Relaxed structures: Pb5Se4Te

One point defect at a time was put into Pb5Se4Te: Se vacancy (site 1 of 2); Se-on-Pb antisite (site 1 of 3). The perfect cell has 30 atoms. Its lattice was held, and the atoms relaxed.

Pb5Se4Te (C2/m), relaxed in PBEsol (Quantum ESPRESSO):
{"group": "C2/m", "cell": {"a": 7.549, "b": 4.358, "c": 17.962, "beta": 98.05}, "sites": [["Pb", "2a", 0, 0, 0], ["Pb", "4i", 0.1016, 0.5, 0.805], ["Pb", "4i", 0.2032, 0, 0.6103], ["Se", "4i", 0.0979, 0, 0.2929], ["Se", "4i", 0.1993, 0.5, 0.0977], ["Te", "2d", 0, 0.5, 0.5]]}

A neutral Se vacancy (site 1 of 2) in Pb5Se4Te (C2/m), 30-atom cell, relaxed in PBEsol (Quantum ESPRESSO):
29
Lattice="6.5377 3.7745 0 -6.5377 3.7745 0 -2.1792 1.2582 17.7844" pbc="T T T"
Pb -6.532 3.779 0.036
Pb 2.178 3.767 0.036
Pb -2.178 3.774 0.074
Se 4.359 4.99 1.8
Se -4.398 5.056 1.809
Se 0.037 5.053 1.8
Pb -4.286 2.558 3.546
Pb -2.178 6.207 3.546
Pb -0.091 2.569 3.564
Se -6.529 3.792 5.19
Se 2.169 3.759 5.19
Pb -2.185 1.29 6.871
Pb -4.322 5.011 6.86
Pb -0.03 5.022 6.871
Te 0.028 2.5 8.79
Te -2.179 6.319 8.811
Te 2.155 6.277 8.811
Pb -2.178 3.774 10.785
Pb -6.534 3.779 10.854
Pb 2.177 3.769 10.854
Se -2.181 1.263 12.539
Se -4.35 5.028 12.534
Se -0.005 5.032 12.539
Pb 0 2.517 14.334
Pb -2.171 6.297 14.326
Pb 2.178 6.28 14.326
Se -6.528 3.779 16.056
Se -2.19 3.781 16.069
Se 2.18 3.764 16.056

A neutral Se-on-Pb antisite (site 1 of 3) in Pb5Se4Te (C2/m), 30-atom cell, relaxed in PBEsol (Quantum ESPRESSO):
30
Lattice="6.5377 3.7745 0 -6.5377 3.7745 0 -2.1792 1.2582 17.7844" pbc="T T T"
Pb -0.008 0.054 0.072
Pb -2.204 3.834 0.077
Pb 2.167 3.834 0.075
Se -2.166 1.292 1.729
Se -4.374 5.139 1.697
Se -0.05 5.058 1.725
Pb -4.369 2.646 3.508
Pb -0.029 2.611 3.56
Pb -2.172 6.387 3.562
Se 2.167 3.982 5.032
Se -6.507 3.856 5.266
Se -2.241 3.86 5.278
Pb 0.058 5.074 6.844
Pb 4.278 5.071 6.847
Se -4.363 5.215 7.225
Te 0.166 2.335 8.688
Te -2.361 6.113 8.701
Te 2.164 6.112 8.997
Pb -2.269 3.714 10.905
Pb 2.161 3.778 10.904
Pb 0.051 7.482 10.894
Se -4.384 4.855 12.522
Se -0.054 4.943 12.554
Se 4.381 4.948 12.553
Pb -0.044 2.534 14.392
Pb 2.162 6.248 14.365
Pb -2.175 6.315 14.39
Se -2.199 3.748 16.023
Se 2.165 3.739 16.046
Se -0.021 7.523 16.001
